Relaxed structures: In3AlAs4

One point defect at a time was put into In3AlAs4: As vacancy (next to 1 Al and 3 In); Al-on-In antisite (site 1 of 2). The perfect cell has 32 atoms. Its lattice was held, and the atoms relaxed.

In3AlAs4 (Pmm2), relaxed in PBE (GPAW):
{"group": "Pmm2", "cell": {"a": 4.282, "b": 8.581, "c": 6.053}, "sites": [["Al", "1d", 0.5, 0.5, 0.7478], ["As", "1a", 0, 0, 0.0097], ["As", "1b", 0, 0.5, 0.9706], ["As", "2h", 0.5, 0.2626, 0.5108], ["In", "1c", 0.5, 0, 0.751], ["In", "2g", 0, 0.2591, 0.2496]]}

A neutral As vacancy (next to 1 Al and 3 In) in In3AlAs4 (Pmm2), 32-atom cell, relaxed in PBE (GPAW):
31
Lattice="-8.5649 0 -6.0527 8.5649 0 -6.0527 0 -8.5814 -6.0527" pbc="T T T"
In -0.049 -6.325 -13.562
As 0.073 -8.571 -12.112
As 4.209 -8.571 -12.112
As -4.252 -4.244 -11.959
As 0.016 -4.215 -11.93
As 4.266 -4.215 -11.93
In -6.424 -8.549 -10.585
Al 2.141 -4.302 -10.571
Al -2.138 -4.247 -10.542
Al 6.42 -4.247 -10.542
As -2.141 -6.341 -9.171
As 2.141 -6.349 -9.151
As 6.424 -6.341 -9.171
As -6.424 -6.304 -9.062
As -2.343 -2.24 -9.076
As 2.141 -2.243 -9.14
In -8.082 -2.177 -7.671
In -4.766 -2.177 -7.671
In 0.006 -6.367 -7.581
In 4.276 -6.367 -7.581
In -0.068 -2.144 -7.598
In 4.351 -2.144 -7.598
In -4.234 -6.325 -7.509
As -4.301 -0.005 -6.121
As -0.03 -4.244 -5.906
Al 2.141 -4.623 -4.78
In -2.117 -0.054 -4.578
In 6.4 -0.054 -4.578
In 2.141 -0.235 -4.294
As -1.939 -2.24 -3.024
As 0.019 -0.005 -0.068

A neutral Al-on-In antisite (site 1 of 2) in In3AlAs4 (Pmm2), 32-atom cell, relaxed in PBE (GPAW):
32
Lattice="-8.5649 0 -6.0527 8.5649 0 -6.0527 0 -8.5814 -6.0527" pbc="T T T"
In -2.121 -8.563 -16.624
In 2.121 -8.563 -16.624
As -2.025 -6.322 -15.112
As 2.025 -6.322 -15.112
Al 0 -6.363 -13.617
In 0 -2.256 -13.618
As 0 -8.468 -12.248
As 0 -4.41 -12.011
As -4.297 -4.301 -11.916
As 4.297 -4.301 -11.916
In -2.124 -8.56 -10.629
In 2.124 -8.56 -10.629
Al -6.446 -4.301 -10.553
Al -2.131 -4.312 -10.604
Al 2.131 -4.312 -10.604
Al 6.446 -4.301 -10.553
As -2.135 -2.266 -9.158
As 2.135 -2.266 -9.158
As -2.159 -6.328 -9.138
As 2.159 -6.328 -9.138
In -4.318 -6.363 -7.562
In 0 -6.359 -7.564
In 4.318 -6.363 -7.562
In -4.281 -2.226 -7.565
In 0 -2.185 -7.568
In 4.281 -2.226 -7.565
As -4.298 0.001 -6.097
As 4.298 0.001 -6.097
As 0 -4.271 -5.883
As -2.136 -2.236 -3.103
As 2.136 -2.236 -3.103
As 0 -0.016 -0.061
